Computed properties of NaScW2O8 (P-3m1)

NaScW2O8 was modelled from InAlW2O8 (P-3m1) by replacing In by Na, then replacing Al by Sc.

We optimised the atoms and lattice with plane-wave HSE06 in VASP, keeping the symmetry. For comparison we relaxed it with r2SCAN (VASP) and the machine-learned potential PET-OMAD-S.

Computing times, on virtual CPUs of a shared Intel Xeon server
Method | k-points | One run
HSE06 (VASP) | 2×2×2 | 7.4 min on 2 CPUs
r2SCAN (VASP) | 5×5×4 | 4.3 min on 1 CPU
r2SCAN+rVV10 (VASP) | 5×5×4 | 7.6 min on 1 CPU
MS0 (VASP) | 5×5×4 | 4.6 min on 1 CPU
DD-r2SCANH (VASP) | 3×3×2 | 4.9 min on 8 CPUs
HSE06+BSE (VASP) | 5×5×4 | 14 min on 16 CPUs
PET-OMAD-S | n/a | under 1 s on 1 CPU
One run is the wall time to compute the 12-atom cell from scratch, at fixed geometry with those k-points, plus any analysis of its bands, orbitals and charges, which differs between methods. One run of DD-r2SCANH (VASP) leaves out the run for its permittivity. Semilocal runs correct the energies, forces and stresses of HSE06 (VASP) for a coarse k-mesh, and a single run's time leaves them out. The time of a method with +BSE in its name includes its semilocal bands and screening, but not the run whose gap it borrows.

Spin-orbit coupling is left out of the properties listed below, though the crystal holds W. Optical values are for the mean permittivity over polarisations, from direct transitions, broadened by 0.1 eV or more, and lack excitons, local fields and phonons. They have a k-mesh of their own (8×8×6), which can leave them a few per cent off. For HSE06 they come from its own bands, often on a coarser mesh. The onset of absorption is not the band gap. In tests on known crystals, it was typically 23% too low in PBEsol and 8% too low in r2SCAN, but 9% too high with the hybrid HSE06. In tests on transparent crystals, the index at 589 nm was typically 11% too high in PBEsol and 6% too high in r2SCAN, and 3 or 4% off with the hybrid HSE06. The HSE06 k-mesh is coarse, which can put its gap about 0.1 eV off.

Property | Method and value
Band gap (eV) | HSE06 gives 5.77, r2SCAN gives 4.55
Formation energy (eV/atom) | HSE06 gives −2.505, r2SCAN gives −2.644
Volume per atom (Å³) | HSE06 gives 16.00, r2SCAN gives 15.61, PET-OMAD-S gives 15.77
Onset of strong absorption (10 per μm), in eV | HSE06 gives 6.11, r2SCAN gives 4.88
Reflectance at 589 nm (%) | HSE06 gives 8.3, r2SCAN gives 10.8
Refractive index at 589 nm | HSE06 gives 1.81, r2SCAN gives 1.98

In HSE06 the gap is nearly direct; the valence edge is mainly O p; the conduction edge is mainly W d and Sc d. The hybrid DD-r2SCANH in the program VASP disagrees on the band gap, giving 7.32 eV. Excitons were added by the Bethe-Salpeter equation (HSE06+BSE, in VASP), on PBEsol bands moved rigidly to the gap of HSE06. In tests, such excitons' binding energies lay up to 35% above those of published calculations. The ions are held still. In a polar crystal their screening weakens the real binding, at times severalfold if it is well under 1 eV. The equation's k-mesh and limited bands can put its refractive index 5% off, or 10% near the absorption edge. HSE06's gap is often 1 to 3 eV too narrow in a wide-gap crystal, and about 1 eV in a thin film, which puts the excitons too low by as much, and an index up to 15% too high. In HSE06+BSE, the lowest direct exciton's binding energy is 1.61 eV, the lowest bright exciton's energy is 4.30 eV, the onset of strong absorption is 4.58 eV and the mean refractive index at 589 nm is 1.93. The binding energy counts from the smallest direct gap, and that exciton is dark or weak.

At 0 K, PBEsol in the program VASP finds no imaginary vibration at the zone centre.

Trigonal, P-3m1 (No. 164), with a = 5.811 Å, c = 6.567 Å
O 2d (2/3, 1/3, 0.043), 6i (0.1639, 0.3278, 0.304)
Sc 1b (0, 0, 1/2)
Na 1a (0, 0, 0)
W 2d (1/3, 2/3, 0.220)

Na has 6 O at 2.59 Å; Sc has 6 O at 2.09 Å; W has 4 O at 1.73 to 1.79 Å.